Relaxed structures: RuPtAgAl

The Ru and Pt atoms of RuPtAgAl were arranged in different patterns on the sites that they share. All patterns used one cell of 16 atoms with 8 of these sites, and the atoms and the lattice relaxed.

RuPtAgAl (P42/mmc), relaxed in PBEsol (VASP):
{"group": "P4_2/mmc", "cell": {"a": 4.135, "c": 6.845}, "sites": [["Ag", "2c", 0, 0.5, 0], ["Al", "2d", 0, 0.5, 0.5], ["Pt", "2f", 0.5, 0.5, 0.25], ["Ru", "2e", 0, 0, 0.25]]}

RuPtAgAl (P4/nmm), spin-polarized, relaxed in PBEsol (VASP):
{"group": "P4/nmm", "origin": 2, "cell": {"a": 4.383, "c": 6.089}, "sites": [["Ag", "2c", 0.25, 0.25, 0.2533], ["Al", "2c", 0.25, 0.25, 0.7452], ["Pt", "2a", 0.25, 0.75, 0], ["Ru", "2b", 0.25, 0.75, 0.5]]}
